Relaxed structures: HfPtPdCu

Biaxial strain was applied to HfPtPdCu in the (001) plane. Positive strain is tensile. The atoms and the rest of the lattice relaxed, so that the only stress is the imposed one.

HfPtPdCu (I-4m2), relaxed in AM05 (VASP):
{"group": "I-4m2", "cell": {"a": 3.947, "c": 7.688}, "sites": [["Cu", "2b", 0, 0, 0.5], ["Hf", "2a", 0, 0, 0], ["Pd", "2d", 0, 0.5, 0.75], ["Pt", "2c", 0, 0.5, 0.25]]}

HfPtPdCu (I-4m2), relaxed in rMS-RPBEl (VASP):
{"group": "I-4m2", "cell": {"a": 3.968, "c": 7.727}, "sites": [["Cu", "2b", 0, 0, 0.5], ["Hf", "2a", 0, 0, 0], ["Pd", "2d", 0, 0.5, 0.75], ["Pt", "2c", 0, 0.5, 0.25]]}

HfPtPdCu (I-4m2), relaxed in HSE06 (our DFT code):
{"group": "I-4m2", "cell": {"a": 4.0, "c": 7.722}, "sites": [["Cu", "2b", 0, 0, 0.5], ["Hf", "2a", 0, 0, 0], ["Pd", "2d", 0, 0.5, 0.75], ["Pt", "2c", 0, 0.5, 0.25]]}

HfPtPdCu (I-4m2), relaxed in optB88-vdW (SIESTA):
{"group": "I-4m2", "cell": {"a": 4.025, "c": 7.763}, "sites": [["Cu", "2b", 0, 0, 0.5], ["Hf", "2a", 0, 0, 0], ["Pd", "2d", 0, 0.5, 0.75], ["Pt", "2c", 0, 0.5, 0.25]]}

HfPtPdCu (I-4m2), +0.8% biaxial strain in the (001) plane, relaxed in r2SCAN (our DFT code):
{"group": "I-4m2", "cell": {"a": 4.018, "c": 7.665}, "sites": [["Cu", "2b", 0, 0, 0.5], ["Hf", "2a", 0, 0, 0], ["Pd", "2d", 0, 0.5, 0.75], ["Pt", "2c", 0, 0.5, 0.25]]}

HfPtPdCu (I-4m2), +0.8% biaxial strain in the (001) plane, relaxed in PBEsol (our DFT code):
{"group": "I-4m2", "cell": {"a": 3.987, "c": 7.654}, "sites": [["Cu", "2b", 0, 0, 0.5], ["Hf", "2a", 0, 0, 0], ["Pd", "2d", 0, 0.5, 0.75], ["Pt", "2c", 0, 0.5, 0.25]]}

HfPtPdCu (I-4m2), +0.8% biaxial strain in the (001) plane, relaxed in AM05 (VASP):
{"group": "I-4m2", "cell": {"a": 3.979, "c": 7.624}, "sites": [["Cu", "2b", 0, 0, 0.5], ["Hf", "2a", 0, 0, 0], ["Pd", "2d", 0, 0.5, 0.75], ["Pt", "2c", 0, 0.5, 0.25]]}

HfPtPdCu (I-4m2), +0.8% biaxial strain in the (001) plane, relaxed in rMS-RPBEl (VASP):
{"group": "I-4m2", "cell": {"a": 4.0, "c": 7.665}, "sites": [["Cu", "2b", 0, 0, 0.5], ["Hf", "2a", 0, 0, 0], ["Pd", "2d", 0, 0.5, 0.75], ["Pt", "2c", 0, 0.5, 0.25]]}

HfPtPdCu (I-4m2), +0.8% biaxial strain in the (001) plane, relaxed in r2SCAN+SOC (our DFT code):
{"group": "I-4m2", "cell": {"a": 4.015, "c": 7.658}, "sites": [["Cu", "2b", 0, 0, 0.5], ["Hf", "2a", 0, 0, 0], ["Pd", "2d", 0, 0.5, 0.75], ["Pt", "2c", 0, 0.5, 0.25]]}

HfPtPdCu (I-4m2), +0.8% biaxial strain in the (001) plane, relaxed in HSE06 (our DFT code):
{"group": "I-4m2", "cell": {"a": 4.032, "c": 7.65}, "sites": [["Cu", "2b", 0, 0, 0.5], ["Hf", "2a", 0, 0, 0], ["Pd", "2d", 0, 0.5, 0.75], ["Pt", "2c", 0, 0.5, 0.25]]}

HfPtPdCu (I-4m2), +1.6% biaxial strain in the (001) plane, relaxed in r2SCAN (our DFT code):
{"group": "I-4m2", "cell": {"a": 4.05, "c": 7.597}, "sites": [["Cu", "2b", 0, 0, 0.5], ["Hf", "2a", 0, 0, 0], ["Pd", "2d", 0, 0.5, 0.75], ["Pt", "2c", 0, 0.5, 0.25]]}

HfPtPdCu (I-4m2), +1.6% biaxial strain in the (001) plane, relaxed in PBEsol (our DFT code):
{"group": "I-4m2", "cell": {"a": 4.018, "c": 7.588}, "sites": [["Cu", "2b", 0, 0, 0.5], ["Hf", "2a", 0, 0, 0], ["Pd", "2d", 0, 0.5, 0.75], ["Pt", "2c", 0, 0.5, 0.25]]}

HfPtPdCu (I-4m2), +1.6% biaxial strain in the (001) plane, relaxed in AM05 (VASP):
{"group": "I-4m2", "cell": {"a": 4.011, "c": 7.557}, "sites": [["Cu", "2b", 0, 0, 0.5], ["Hf", "2a", 0, 0, 0], ["Pd", "2d", 0, 0.5, 0.75], ["Pt", "2c", 0, 0.5, 0.25]]}

HfPtPdCu (I-4m2), +1.6% biaxial strain in the (001) plane, relaxed in rMS-RPBEl (VASP):
{"group": "I-4m2", "cell": {"a": 4.031, "c": 7.6}, "sites": [["Cu", "2b", 0, 0, 0.5], ["Hf", "2a", 0, 0, 0], ["Pd", "2d", 0, 0.5, 0.75], ["Pt", "2c", 0, 0.5, 0.25]]}

HfPtPdCu (I-4m2), +1.6% biaxial strain in the (001) plane, relaxed in r2SCAN+SOC (our DFT code):
{"group": "I-4m2", "cell": {"a": 4.047, "c": 7.586}, "sites": [["Cu", "2b", 0, 0, 0.5], ["Hf", "2a", 0, 0, 0], ["Pd", "2d", 0, 0.5, 0.75], ["Pt", "2c", 0, 0.5, 0.25]]}

HfPtPdCu (I-4m2), +1.6% biaxial strain in the (001) plane, relaxed in HSE06 (our DFT code):
{"group": "I-4m2", "cell": {"a": 4.064, "c": 7.58}, "sites": [["Cu", "2b", 0, 0, 0.5], ["Hf", "2a", 0, 0, 0], ["Pd", "2d", 0, 0.5, 0.75], ["Pt", "2c", 0, 0.5, 0.25]]}

HfPtPdCu (I-4m2), +2.4% biaxial strain in the (001) plane, relaxed in r2SCAN (our DFT code):
{"group": "I-4m2", "cell": {"a": 4.082, "c": 7.518}, "sites": [["Cu", "2b", 0, 0, 0.5], ["Hf", "2a", 0, 0, 0], ["Pd", "2d", 0, 0.5, 0.75], ["Pt", "2c", 0, 0.5, 0.25]]}

HfPtPdCu (I-4m2), +2.4% biaxial strain in the (001) plane, relaxed in PBEsol (our DFT code):
{"group": "I-4m2", "cell": {"a": 4.05, "c": 7.513}, "sites": [["Cu", "2b", 0, 0, 0.5], ["Hf", "2a", 0, 0, 0], ["Pd", "2d", 0, 0.5, 0.75], ["Pt", "2c", 0, 0.5, 0.25]]}

HfPtPdCu (I-4m2), +2.4% biaxial strain in the (001) plane, relaxed in AM05 (VASP):
{"group": "I-4m2", "cell": {"a": 4.042, "c": 7.482}, "sites": [["Cu", "2b", 0, 0, 0.5], ["Hf", "2a", 0, 0, 0], ["Pd", "2d", 0, 0.5, 0.75], ["Pt", "2c", 0, 0.5, 0.25]]}

HfPtPdCu (I-4m2), +2.4% biaxial strain in the (001) plane, relaxed in rMS-RPBEl (VASP):
{"group": "I-4m2", "cell": {"a": 4.063, "c": 7.521}, "sites": [["Cu", "2b", 0, 0, 0.5], ["Hf", "2a", 0, 0, 0], ["Pd", "2d", 0, 0.5, 0.75], ["Pt", "2c", 0, 0.5, 0.25]]}

HfPtPdCu (I-4m2), +2.4% biaxial strain in the (001) plane, relaxed in r2SCAN+SOC (our DFT code):
{"group": "I-4m2", "cell": {"a": 4.079, "c": 7.507}, "sites": [["Cu", "2b", 0, 0, 0.5], ["Hf", "2a", 0, 0, 0], ["Pd", "2d", 0, 0.5, 0.75], ["Pt", "2c", 0, 0.5, 0.25]]}

HfPtPdCu (I-4m2), +2.4% biaxial strain in the (001) plane, relaxed in HSE06 (our DFT code):
{"group": "I-4m2", "cell": {"a": 4.096, "c": 7.512}, "sites": [["Cu", "2b", 0, 0, 0.5], ["Hf", "2a", 0, 0, 0], ["Pd", "2d", 0, 0.5, 0.75], ["Pt", "2c", 0, 0.5, 0.25]]}

HfPtPdCu (I-4m2), +2.4% biaxial strain in the (001) plane, relaxed in optB88-vdW (SIESTA):
{"group": "I-4m2", "cell": {"a": 4.121, "c": 7.542}, "sites": [["Cu", "2b", 0, 0, 0.5], ["Hf", "2a", 0, 0, 0], ["Pd", "2d", 0, 0.5, 0.75], ["Pt", "2c", 0, 0.5, 0.25]]}

HfPtPdCu (I-4m2), +2.4% biaxial strain in the (001) plane, other dimensions held, relaxed in r2SCAN (our DFT code):
{"group": "I-4m2", "cell": {"a": 4.082, "c": 7.731}, "sites": [["Cu", "2b", 0, 0, 0.5], ["Hf", "2a", 0, 0, 0], ["Pd", "2d", 0, 0.5, 0.75], ["Pt", "2c", 0, 0.5, 0.25]]}

HfPtPdCu (I-4m2), +2.4% biaxial strain in the (001) plane, other dimensions held, relaxed in PBEsol (our DFT code):
{"group": "I-4m2", "cell": {"a": 4.05, "c": 7.718}, "sites": [["Cu", "2b", 0, 0, 0.5], ["Hf", "2a", 0, 0, 0], ["Pd", "2d", 0, 0.5, 0.75], ["Pt", "2c", 0, 0.5, 0.25]]}

HfPtPdCu (I-4m2), +2.4% biaxial strain in the (001) plane, other dimensions held, relaxed in AM05 (VASP):
{"group": "I-4m2", "cell": {"a": 4.042, "c": 7.688}, "sites": [["Cu", "2b", 0, 0, 0.5], ["Hf", "2a", 0, 0, 0], ["Pd", "2d", 0, 0.5, 0.75], ["Pt", "2c", 0, 0.5, 0.25]]}

HfPtPdCu (I-4m2), +2.4% biaxial strain in the (001) plane, other dimensions held, relaxed in rMS-RPBEl (VASP):
{"group": "I-4m2", "cell": {"a": 4.063, "c": 7.726}, "sites": [["Cu", "2b", 0, 0, 0.5], ["Hf", "2a", 0, 0, 0], ["Pd", "2d", 0, 0.5, 0.75], ["Pt", "2c", 0, 0.5, 0.25]]}

HfPtPdCu (I-4m2), +2.4% biaxial strain in the (001) plane, other dimensions held, relaxed in r2SCAN+SOC (our DFT code):
{"group": "I-4m2", "cell": {"a": 4.079, "c": 7.724}, "sites": [["Cu", "2b", 0, 0, 0.5], ["Hf", "2a", 0, 0, 0], ["Pd", "2d", 0, 0.5, 0.75], ["Pt", "2c", 0, 0.5, 0.25]]}

HfPtPdCu (I-4m2), +2.4% biaxial strain in the (001) plane, other dimensions held, relaxed in HSE06 (our DFT code):
{"group": "I-4m2", "cell": {"a": 4.096, "c": 7.723}, "sites": [["Cu", "2b", 0, 0, 0.5], ["Hf", "2a", 0, 0, 0], ["Pd", "2d", 0, 0.5, 0.75], ["Pt", "2c", 0, 0.5, 0.25]]}
